LaAu2Li2 (I4/mmm)

LaAu2Li2 was built from LaAu2Zn2 (I4/mmm) by replacing Zn by Li.

r2SCAN: meta-GGA DFT (our DFT code), gave the structure
HSE06: hybrid DFT (our DFT code), relaxed for itself
PBEsol: plane-wave DFT (our DFT code), relaxed for itself
MACE-MPA-0: machine-learned potential, relaxed for itself

Computing times, on virtual CPUs of a shared AMD EPYC server
Method | k-points | One run
r2SCAN (our DFT code) | 10×10×10 | 35 s on 1 CPU
PBEsol (our DFT code) | 10×10×10 | 24 s on 1 CPU
HSE06 (our DFT code) | 8×8×8 | 42 s on 6 CPUs
MACE-MPA-0 | n/a | under 1 s on 1 CPU
One run is the wall time to compute the 5-atom cell from scratch, at fixed geometry with those k-points, plus any analysis of its bands, orbitals and charges, which differs between methods.

HSE06 tends to make a metal's bands too wide and its moments too large, so a GGA is often nearer to measurement. The density of states is a broadened average over interpolated bands, and can be 20% or more from the value at the Fermi level itself.

The crystal is tetragonal (I4/mmm). Its primitive cell in POSCAR format:
LaAu2Li2
1.0
0 -4.0131 0
-4.0131 0 0
2.0066 -2.0066 -6.5725
Li La Au
2 1 2
Direct
0.75 0.75 0.5
0.25 0.25 0.5
0 0 0
0.3891 0.6109 0.2219
0.6109 0.3891 0.7781

Property | r2SCAN | HSE06 | PBEsol | MACE-MPA-0
Formation energy (eV/atom) | −0.662 | −0.612 | −0.588 | −0.635
Volume per atom (Å³) | 21.17 | 21.43 | 20.54 | 21.47
Bulk modulus (GPa) | 52 | 49 | 54 | 46
Density of states at E_F (states/eV per atom) | 0.45 | 0.44 | 0.48 | n/a
Shear modulus (GPa) | 20 | 18 | 20 | 17
Debye temperature from elasticity (K) | 182 | 177 | 183 | 169
Highest phonon at Γ (cm⁻¹) | n/a | 365 | 376 | 339

It has no band gap in r2SCAN. It has none in HSE06 either. GAM in the program VASP disagrees on the density of states at E_F, giving 0.75 states/eV per atom.

At 0 K, PBEsol finds no imaginary vibration at the zone centre.